Relaxed structures: Al2TeSe

The amount of As in a sheet of Al2TeSe was varied, by putting it in place of one Te atom (site 3 of 3) in cells of 36 and 24 atoms. In each cell the atoms and the in-plane lattice relaxed.

As substituting for Te (site 3 of 3) in a sheet of Al2TeSe, 11.1% As, spin-polarized, relaxed in PBEsol (GPAW):
36
Lattice="8.7994 7.6487 0 -11.0135 3.8257 0 0 0 18.2863" pbc="T T F"
Te -5.155 2.958 6.521
Te 4.377 6.81 6.521
Te -5.881 6.8 6.562
Se -1.427 1.708 6.739
Se -8.884 4.231 6.683
Se 1.39 4.241 6.683
Se -2.148 5.533 6.73
Se 0.658 8.061 6.682
Se -2.887 9.364 6.73
Al 2.797 2.523 7.8
Al -4.305 5.093 7.841
Al 2.069 6.352 7.814
Al -1.472 7.65 7.848
Al -5.054 8.97 7.841
Al 1.332 10.173 7.814
Al -0.001 0.004 7.856
Al -3.585 1.292 7.87
Al -0.737 3.821 7.856
Al -3.657 1.278 10.437
Al 2.84 2.532 10.394
Al -10.957 3.839 10.425
Al -0.681 3.834 10.425
Al -4.4 5.107 10.428
Al 2.081 6.349 10.386
Al -1.419 7.661 10.418
Al -5.137 8.922 10.428
Al 1.342 10.18 10.386
As -5.937 6.789 11.219
Se 1.464 4.245 11.525
Se -8.813 4.255 11.525
Se 0.72 8.073 11.524
Te -5.223 2.967 11.736
Te 4.318 6.776 11.736
Te -1.424 1.709 11.806
Te -2.166 5.537 11.794
Te -2.902 9.354 11.794

As substituting for Te (site 3 of 3) in a sheet of Al2TeSe, 16.7% As, spin-polarized, relaxed in PBEsol (GPAW):
24
Lattice="10.2634 -0.004 0 -1.4766 7.6496 0 0 0 18.2863" pbc="T T F"
Te 4.366 6.793 6.513
Te 5.126 2.972 6.572
Se 2.129 0.404 6.686
Se 8.853 1.705 6.736
Se 1.389 4.242 6.683
Se 8.112 5.533 6.74
Al 2.79 2.522 7.808
Al 2.064 6.349 7.823
Al 0.003 0.001 7.864
Al 6.699 1.265 7.854
Al -0.734 3.824 7.858
Al 5.948 5.142 7.855
Al 0.052 0.015 10.432
Al 6.6 1.27 10.442
Al 2.835 2.53 10.401
Al -0.674 3.832 10.427
Al 5.861 5.101 10.444
Al 2.076 6.352 10.398
As 5.07 2.962 11.227
Se 2.195 0.428 11.533
Se 1.463 4.244 11.533
Te 8.832 1.709 11.805
Te 8.102 5.524 11.798
Te 4.305 6.782 11.755
